Relaxed structures: Cu2HgGeS4

In Cu2HgGeS4, one Hg atom in 4 was replaced by Pd, Pt or Pb. All runs used one cell of 32 atoms, in which the atoms and the lattice relaxed.

Cu2HgGeS4 (I-42m), relaxed in BEEF-vdW (VASP):
{"group": "I-42m", "cell": {"a": 5.621, "c": 10.66}, "sites": [["Cu", "4d", 0, 0.5, 0.25], ["Ge", "2b", 0, 0, 0.5], ["Hg", "2a", 0, 0, 0], ["S", "8i", 0.2236, 0.2236, 0.6347]]}

Pd substituting for Hg in Cu2HgGeS4 (I-42m), 1 in 4, spin-polarized, relaxed in r2SCAN (our DFT code):
{"group": "I-4m2", "cell": {"a": 7.767, "c": 20.764}, "sites": [["Cu", "16j", 0.2412, 0.2488, 0.1224], ["Ge", "4e", 0, 0, 0.252], ["Ge", "4f", 0, 0.5, 0.5001], ["Hg", "2b", 0, 0, 0.5], ["Hg", "2c", 0, 0.5, 0.25], ["Hg", "2d", 0, 0.5, 0.75], ["Pd", "2a", 0, 0, 0], ["S", "8i", 0, 0.2236, 0.817], ["S", "8i", 0, 0.2284, 0.32], ["S", "8i", 0, 0.2627, 0.0612], ["S", "8i", 0, 0.2748, 0.5684]]}

Pd substituting for Hg in Cu2HgGeS4 (I-42m), 1 in 4, spin-polarized, relaxed in PBEsol (our DFT code):
{"group": "I-4m2", "cell": {"a": 7.711, "c": 20.583}, "sites": [["Cu", "16j", 0.241, 0.2483, 0.1221], ["Ge", "4e", 0, 0, 0.2524], ["Ge", "4f", 0, 0.5, 0.5001], ["Hg", "2b", 0, 0, 0.5], ["Hg", "2c", 0, 0.5, 0.25], ["Hg", "2d", 0, 0.5, 0.75], ["Pd", "2a", 0, 0, 0], ["S", "8i", 0, 0.2256, 0.8179], ["S", "8i", 0, 0.2315, 0.3213], ["S", "8i", 0, 0.2591, 0.061], ["S", "8i", 0, 0.2726, 0.5693]]}

Pd substituting for Hg in Cu2HgGeS4 (I-42m), 1 in 4, spin-polarized, relaxed in BEEF-vdW (VASP) (doubtful):
{"group": "I-4m2", "cell": {"a": 7.946, "c": 20.933}, "sites": [["Cu", "16j", 0.2392, 0.249, 0.1218], ["Ge", "4e", 0, 0, 0.2525], ["Ge", "4f", 0, 0.5, 0.5013], ["Hg", "2b", 0, 0, 0.5], ["Hg", "2c", 0, 0.5, 0.25], ["Hg", "2d", 0, 0.5, 0.75], ["Pd", "2a", 0, 0, 0], ["S", "8i", 0, 0.2212, 0.8168], ["S", "8i", 0, 0.2278, 0.3204], ["S", "8i", 0, 0.2636, 0.0591], ["S", "8i", 0, 0.2761, 0.5692]]}

Pd substituting for Hg in Cu2HgGeS4 (I-42m), 1 in 4, spin-polarized, relaxed in r2SCAN+rVV10 (our DFT code):
{"group": "I-4m2", "cell": {"a": 7.737, "c": 20.639}, "sites": [["Cu", "16j", 0.2412, 0.2487, 0.1224], ["Ge", "4e", 0, 0, 0.2521], ["Ge", "4f", 0, 0.5, 0.5001], ["Hg", "2b", 0, 0, 0.5], ["Hg", "2c", 0, 0.5, 0.25], ["Hg", "2d", 0, 0.5, 0.75], ["Pd", "2a", 0, 0, 0], ["S", "8i", 0, 0.2238, 0.8171], ["S", "8i", 0, 0.2287, 0.3202], ["S", "8i", 0, 0.2623, 0.0613], ["S", "8i", 0, 0.2746, 0.5687]]}

Pt substituting for Hg in Cu2HgGeS4 (I-42m), 1 in 4, relaxed in r2SCAN (our DFT code):
{"group": "I-4m2", "cell": {"a": 7.802, "c": 20.529}, "sites": [["Cu", "16j", 0.2385, 0.2488, 0.1217], ["Ge", "4e", 0, 0, 0.2529], ["Ge", "4f", 0, 0.5, 0.5024], ["Hg", "2b", 0, 0, 0.5], ["Hg", "2c", 0, 0.5, 0.25], ["Hg", "2d", 0, 0.5, 0.75], ["Pt", "2a", 0, 0, 0], ["S", "8i", 0, 0.2222, 0.8169], ["S", "8i", 0, 0.2299, 0.3209], ["S", "8i", 0, 0.261, 0.0579], ["S", "8i", 0, 0.2739, 0.5699]]}

Pt substituting for Hg in Cu2HgGeS4 (I-42m), 1 in 4, relaxed in PBEsol (our DFT code):
{"group": "I-4m2", "cell": {"a": 7.739, "c": 20.432}, "sites": [["Cu", "16j", 0.2398, 0.2484, 0.1219], ["Ge", "4e", 0, 0, 0.253], ["Ge", "4f", 0, 0.5, 0.5015], ["Hg", "2b", 0, 0, 0.5], ["Hg", "2c", 0, 0.5, 0.25], ["Hg", "2d", 0, 0.5, 0.75], ["Pt", "2a", 0, 0, 0], ["S", "8i", 0, 0.2246, 0.8178], ["S", "8i", 0, 0.2325, 0.3218], ["S", "8i", 0, 0.2577, 0.0592], ["S", "8i", 0, 0.2721, 0.5702]]}

Pt substituting for Hg in Cu2HgGeS4 (I-42m), 1 in 4, relaxed in BEEF-vdW (VASP):
{"group": "I-4m2", "cell": {"a": 7.951, "c": 20.899}, "sites": [["Cu", "16j", 0.238, 0.2486, 0.1218], ["Ge", "4e", 0, 0, 0.253], ["Ge", "4f", 0, 0.5, 0.5027], ["Hg", "2b", 0, 0, 0.5], ["Hg", "2c", 0, 0.5, 0.25], ["Hg", "2d", 0, 0.5, 0.75], ["Pt", "2a", 0, 0, 0], ["S", "8i", 0, 0.2207, 0.8166], ["S", "8i", 0, 0.2287, 0.3209], ["S", "8i", 0, 0.2606, 0.0574], ["S", "8i", 0, 0.2755, 0.5699]]}

Pt substituting for Hg in Cu2HgGeS4 (I-42m), 1 in 4, relaxed in r2SCAN+rVV10 (our DFT code):
{"group": "I-4m2", "cell": {"a": 7.776, "c": 20.393}, "sites": [["Cu", "16j", 0.2384, 0.2487, 0.1218], ["Ge", "4e", 0, 0, 0.253], ["Ge", "4f", 0, 0.5, 0.5024], ["Hg", "2b", 0, 0, 0.5], ["Hg", "2c", 0, 0.5, 0.25], ["Hg", "2d", 0, 0.5, 0.75], ["Pt", "2a", 0, 0, 0], ["S", "8i", 0, 0.2224, 0.817], ["S", "8i", 0, 0.2302, 0.3211], ["S", "8i", 0, 0.2609, 0.0581], ["S", "8i", 0, 0.2736, 0.5702]]}

Pb substituting for Hg in Cu2HgGeS4 (I-42m), 1 in 4, relaxed in r2SCAN (our DFT code):
{"group": "I-4m2", "cell": {"a": 7.923, "c": 20.685}, "sites": [["Cu", "16j", 0.2439, 0.2501, 0.6258], ["Ge", "4e", 0, 0, 0.2484], ["Ge", "4f", 0, 0.5, 0.0036], ["Hg", "2b", 0, 0, 0.5], ["Hg", "2c", 0, 0.5, 0.25], ["Hg", "2d", 0, 0.5, 0.75], ["Pb", "2a", 0, 0, 0], ["S", "8i", 0, 0.2218, 0.3161], ["S", "8i", 0, 0.2264, 0.8183], ["S", "8i", 0, 0.2771, 0.5658], ["S", "8i", 0, 0.2897, 0.0752]]}

Pb substituting for Hg in Cu2HgGeS4 (I-42m), 1 in 4, relaxed in PBEsol (our DFT code):
{"group": "I-4m2", "cell": {"a": 7.843, "c": 20.644}, "sites": [["Cu", "16j", 0.2441, 0.2501, 0.6259], ["Ge", "4e", 0, 0, 0.2486], ["Ge", "4f", 0, 0.5, 0.0031], ["Hg", "2b", 0, 0, 0.5], ["Hg", "2c", 0, 0.5, 0.25], ["Hg", "2d", 0, 0.5, 0.75], ["Pb", "2a", 0, 0, 0], ["S", "8i", 0, 0.2244, 0.317], ["S", "8i", 0, 0.2288, 0.819], ["S", "8i", 0, 0.2743, 0.567], ["S", "8i", 0, 0.2885, 0.0761]]}

Pb substituting for Hg in Cu2HgGeS4 (I-42m), 1 in 4, relaxed in BEEF-vdW (VASP):
{"group": "I-4m2", "cell": {"a": 8.078, "c": 21.015}, "sites": [["Cu", "16j", 0.2444, 0.2506, 0.6256], ["Ge", "4e", 0, 0, 0.2488], ["Ge", "4f", 0, 0.5, 0.0033], ["Hg", "2b", 0, 0, 0.5], ["Hg", "2c", 0, 0.5, 0.25], ["Hg", "2d", 0, 0.5, 0.75], ["Pb", "2a", 0, 0, 0], ["S", "8i", 0, 0.2205, 0.3162], ["S", "8i", 0, 0.2244, 0.8181], ["S", "8i", 0, 0.2784, 0.5659], ["S", "8i", 0, 0.2899, 0.0742]]}

Pb substituting for Hg in Cu2HgGeS4 (I-42m), 1 in 4, relaxed in r2SCAN+rVV10 (our DFT code):
{"group": "I-4m2", "cell": {"a": 7.897, "c": 20.526}, "sites": [["Cu", "16j", 0.2436, 0.2501, 0.6258], ["Ge", "4e", 0, 0, 0.2484], ["Ge", "4f", 0, 0.5, 0.0037], ["Hg", "2b", 0, 0, 0.5], ["Hg", "2c", 0, 0.5, 0.25], ["Hg", "2d", 0, 0.5, 0.75], ["Pb", "2a", 0, 0, 0], ["S", "8i", 0, 0.222, 0.3163], ["S", "8i", 0, 0.2267, 0.8185], ["S", "8i", 0, 0.2768, 0.566], ["S", "8i", 0, 0.2896, 0.0756]]}
